Crystal record: Li2In2TaNb3N8 (C222)

Li2In2TaNb3N8 was modelled from LiBiTa2N4 (I-4m2; itself made from MgZrN2 by substitution) by replacing Bi by In, then replacing 75% of the Ta by Nb in an ordered pattern.

Method
We optimised the atoms and lattice with plane-wave PBEsol in Quantum ESPRESSO, keeping the symmetry. For comparison we relaxed it with the machine-learned potential SevenNet-0.

Computing times, on virtual CPUs of a shared server
Method | k-points | One run
PBEsol (Quantum ESPRESSO) | 7×7×6 | 2.6 min on 16 CPUs
r2SCAN (VASP) | 7×7×6 | not given
SevenNet-0 | n/a | under 1 s on 1 CPU
One run is the wall time to compute the 16-atom cell from scratch, at fixed geometry with those k-points, plus any analysis of its bands, orbitals and charges, which differs between methods.

The density of states is a broadened average over interpolated bands, and can be 20% or more from the value at the Fermi level itself. A review of the runs doubts the density of states, as the average over energy may be far from the value at the Fermi level itself, and can even change the other way.

Structure
The crystal is orthorhombic (C222). Its primitive cell in POSCAR format:
Li2In2TaNb3N8
1.0
-2.1821 -2.1821 4.4324
2.1821 2.1821 4.4324
-4.3763 4.3763 0
Li N Nb Ta In
2 8 3 1 2
Direct
0.5 0 0.2633
0 0.5 0.7367
0.7494 0.2556 0.2547
0.2556 0.7494 0.7453
0.2493 0.2493 0
0.739 0.739 0.5
0.2506 0.7444 0.2547
0.7444 0.2506 0.7453
0.7507 0.7507 0
0.261 0.261 0.5
0 0.5 0.2296
0.5 0 0.7704
0 0 0
0.5 0.5 0.5
0.5 0.5 0
0 0 0.5

Properties
Formation energy (eV/atom): PBEsol gives −0.709, SevenNet-0 gives −0.607
Volume per atom (Å³): PBEsol gives 10.58, SevenNet-0 gives 11.00
Density of states within 0.4 eV of E_F (states/eV per atom): PBEsol gives 0.27

It has no band gap in PBEsol, and the states at the Fermi level are mainly Nb d and N p.

Stability
At 0 K, SevenNet-0 finds it unstable, with imaginary vibration at the zone centre (down to 31i cm⁻¹). Its PBEsol energy of mixing from LiInTa2N4 and LiInNb2N4 in the I-4m2 structure is −10 meV/atom.